Relaxed structures: Si3N4

One point defect at a time was put into Si3N4: N vacancy; N interstitial; Li interstitial. The perfect cell has 28 atoms. Its lattice was held, and the atoms relaxed.

A neutral Li interstitial in Si3N4 (I-43d), 28-atom cell, spin-polarized, relaxed in PBEsol (VASP):
29
Lattice="-6.4567 0 0 0 -6.4567 0 0 0 6.4567" pbc="T T T"
Si -4.795 -4.168 0.175
N -3.41 -3.087 0.182
N -2.991 -0.226 0.177
Si -0.002 -1.666 0.736
N -1.381 -4.686 1.415
N -5.016 -5.129 1.524
Si -2.38 -3.272 1.598
Si -3.963 -0.044 1.598
N -5.016 -1.415 1.672
N -1.381 -1.858 1.782
Si -0.002 -4.878 2.46
N -2.991 -6.318 3.019
N -3.41 -3.457 3.014
Si -4.795 -2.377 3.022
Si -1.575 -0.862 3.205
N -0.17 -6.313 3.424
N -6.21 -3.417 3.417
Si -3.189 -4.901 4.014
N -1.787 -1.848 4.635
N -4.602 -1.457 4.575
Li -4.988 -3.272 4.827
Si -0.84 -3.272 4.827
Si -5.618 -0.044 4.827
N -1.787 -4.696 5.018
N -4.602 -5.087 5.079
Si -3.189 -1.643 5.64
N -6.21 -3.127 6.237
N -0.17 -0.231 6.23
Si -1.575 -5.682 6.449
